Relaxed structures: TiSiO4

Biaxial strain was applied to TiSiO4 in the (001) plane. Positive strain is tensile. Indices refer to the conventional cell of the ordered crystal (Cmmm). The atoms and the rest of the lattice relaxed, so that the only stress is the imposed one.

TiSiO4 (Cmmm), -0.8% biaxial strain in the (001) plane, relaxed in PBE (VASP):
{"group": "Cmmm", "cell": {"a": 6.245, "b": 6.309, "c": 2.818}, "sites": [["O", "4h", 0.2103, 0.5, 0.5], ["O", "4i", 0, 0.1832, 0], ["Si", "2d", 0, 0, 0.5], ["Ti", "2b", 0, 0.5, 0]]}

TiSiO4 (Cmmm), +0.8% biaxial strain in the (001) plane, relaxed in PBE (VASP):
{"group": "Cmmm", "cell": {"a": 6.346, "b": 6.411, "c": 2.793}, "sites": [["O", "4h", 0.2091, 0.5, 0.5], ["O", "4i", 0, 0.1816, 0], ["Si", "2d", 0, 0, 0.5], ["Ti", "2b", 0, 0.5, 0]]}

TiSiO4 (Cmmm), +1.6% biaxial strain in the (001) plane, relaxed in PBE (VASP):
{"group": "Cmmm", "cell": {"a": 6.396, "b": 6.462, "c": 2.782}, "sites": [["O", "4h", 0.2084, 0.5, 0.5], ["O", "4i", 0, 0.1806, 0], ["Si", "2d", 0, 0, 0.5], ["Ti", "2b", 0, 0.5, 0]]}

TiSiO4 (Cmmm), +1.6% biaxial strain in the (001) plane, other dimensions held, relaxed in PBE (VASP):
{"group": "Cmmm", "cell": {"a": 6.396, "b": 6.462, "c": 2.805}, "sites": [["O", "4h", 0.2081, 0.5, 0.5], ["O", "4i", 0, 0.1806, 0], ["Si", "2d", 0, 0, 0.5], ["Ti", "2b", 0, 0.5, 0]]}
